Relaxed structures: LiTi2O4

In LiTi2O4, one O atom in 20 (site 3 of 4) was replaced by H or N. All runs used one cell of 35 atoms, in which the atoms and the lattice relaxed.

LiTi2O4 (Imm2), relaxed in r2SCAN:
{"group": "Imm2", "cell": {"a": 3.804, "b": 4.033, "c": 9.034}, "sites": [["Li", "2a", 0, 0, 0.676], ["O", "2a", 0, 0, 0.3452], ["O", "2a", 0, 0, 0.8928], ["O", "2b", 0, 0.5, 0.1053], ["O", "2b", 0, 0.5, 0.6525], ["Ti", "2a", 0, 0, 0.1086], ["Ti", "2b", 0, 0.5, 0.8871]]}

H substituting for O (site 3 of 4) in LiTi2O4 (Imm2), 1 in 20, relaxed in r2SCAN:
35
Lattice="5.736 2.0252 -4.487 -5.736 -2.0252 -4.487 -1.9096 6.0687 -4.487" pbc="T T T"
Ti -1.894 6.052 -12.496
Ti 0.002 6.069 -9.95
O -3.825 4.05 -9.92
O 0.004 4.035 -9.938
H 0.002 6.069 -8.055
O -3.822 2.036 -8.043
O 0 2.008 -8.043
Ti -3.838 4.062 -8.009
O 3.858 6.074 -8.018
Ti -0.002 3.964 -7.947
O -1.906 -0.032 -7.616
O -5.734 4.044 -7.585
O -1.916 4.077 -7.616
O 1.911 4.082 -7.626
Li -5.746 2.048 -7.385
Li -1.911 2.022 -7.448
Li 1.924 1.997 -7.385
Li 2.025 6.073 -7.363
O -3.826 -0.022 -5.913
O 3.825 4.048 -5.866
O 0.004 4.067 -5.913
O 0 0.003 -5.822
O -3.822 4.042 -5.822
Ti -5.75 0.036 -5.519
Ti -1.889 0.034 -5.504
O -1.911 2.022 -5.517
O 1.91 2.035 -5.451
Ti -1.933 4.011 -5.504
Ti 1.928 4.009 -5.519
O -1.906 6.064 -5.433
O -1.944 -0.004 -3.531
Ti -1.911 2.022 -3.545
Ti 1.916 2.106 -3.46
O 0.003 1.988 -3.139
Li -0.111 -0.003 -2.876

H substituting for O (site 3 of 4) in LiTi2O4 (Imm2), 1 in 20, relaxed in PBEsol:
35
Lattice="5.7332 2.0135 -4.4511 -5.7332 -2.0135 -4.4511 -1.91 6.0375 -4.4511" pbc="T T T"
Ti -1.898 6.031 -12.397
O -1.909 6.035 -10.221
O -3.821 4.031 -9.872
O 0.006 4.02 -9.85
Ti 0.001 6.038 -9.887
H 0.001 6.038 -7.985
O -3.823 2.026 -7.95
O 0.002 1.999 -7.95
Ti 0 3.931 -7.878
Ti -3.833 4.031 -7.945
O 3.849 6.036 -7.947
O -1.905 -0.024 -7.561
O -1.916 4.048 -7.561
O 1.911 4.051 -7.566
O -5.732 4.024 -7.528
Li -1.911 2.012 -7.375
Li 1.997 6.038 -7.359
Li -5.752 2.029 -7.333
Li 1.93 1.996 -7.333
O -3.822 -0.032 -5.855
O 0.001 4.057 -5.855
O -3.822 4.027 -5.77
O 3.823 4.026 -5.809
Ti -5.747 0.015 -5.465
Ti -1.888 0.003 -5.461
Ti -1.933 4.022 -5.461
Ti 1.926 4.01 -5.465
O -1.911 2.012 -5.444
O 1.906 2.018 -5.399
O -1.91 6.031 -5.421
O -1.938 0.002 -3.496
Ti -1.911 2.012 -3.501
Ti 1.912 2.107 -3.427
O 0.001 1.987 -3.114
Li -0.085 0 -2.908

N substituting for O (site 3 of 4) in LiTi2O4 (Imm2), 1 in 20, relaxed in r2SCAN:
35
Lattice="5.7029 2.0242 -4.5459 -5.7029 -2.0242 -4.5459 -1.9009 6.0723 -4.5459" pbc="T T T"
Ti -1.9 6.045 -12.63
Ti 0 6.072 -10.105
O -3.793 4.033 -9.992
O -0.008 4.042 -10.042
O -0.001 1.995 -8.209
O -3.8 2.053 -8.209
Ti -3.802 4.075 -8.084
Ti -0.004 4.162 -8.081
N 0 6.072 -8.129
O 3.802 6.088 -8.142
O -1.895 0.001 -7.683
O -5.703 4.048 -7.708
O -1.907 4.047 -7.683
O 1.914 4.035 -7.684
Li -1.901 2.024 -7.574
Li -5.67 2.028 -7.511
Li 1.869 2.02 -7.511
Li 1.929 6.077 -7.429
O -3.81 0.023 -5.959
O -0.007 0.017 -5.995
O -3.795 4.032 -5.995
O 0.008 4.025 -5.959
O 3.802 4.048 -5.963
Ti -5.71 0.038 -5.584
Ti -1.902 0.071 -5.577
O -1.901 2.024 -5.583
Ti -1.9 3.977 -5.577
Ti 1.908 4.01 -5.584
O 1.909 2.031 -5.496
O -1.901 -0.015 -3.596
Ti -1.901 2.024 -3.583
Ti 1.905 1.91 -3.535
O -0.013 2.037 -3.138
Li -0.028 -0.005 -2.883
O -0.009 0.016 -0.9

N substituting for O (site 3 of 4) in LiTi2O4 (Imm2), 1 in 20, relaxed in PBEsol:
35
Lattice="5.6915 2.014 -4.5225 -5.6915 -2.014 -4.5225 -1.8968 6.0409 -4.5225" pbc="T T T"
Ti -1.897 6.012 -12.564
Ti 0 6.041 -10.053
O -3.787 4.012 -9.956
O -0.006 4.024 -9.986
O -3.793 2.039 -8.155
O -0.001 1.988 -8.155
N 0 6.041 -8.094
O 3.795 6.05 -8.092
Ti -3.794 4.056 -8.042
Ti -0.003 4.126 -8.037
O -5.691 4.027 -7.669
O -1.892 -0.001 -7.644
O -1.902 4.028 -7.644
O 1.91 4.015 -7.645
Li -5.661 2.016 -7.473
Li -1.897 2.014 -7.525
Li 1.867 2.011 -7.473
Li 1.916 6.044 -7.413
O -0.007 0.014 -5.962
O -3.787 4.013 -5.962
O -3.801 0.022 -5.929
O 0.007 4.005 -5.929
O 3.795 4.028 -5.933
Ti -5.699 0.025 -5.553
Ti 1.905 4.002 -5.553
Ti -1.897 0.053 -5.545
O -1.897 2.014 -5.543
O 1.904 2.017 -5.463
Ti -1.897 3.974 -5.545
O -1.898 -0.009 -3.569
Ti -1.897 2.014 -3.564
Ti 1.901 1.915 -3.515
O -0.012 2.026 -3.122
Li -0.018 -0.003 -2.89
O -0.007 0.015 -0.911
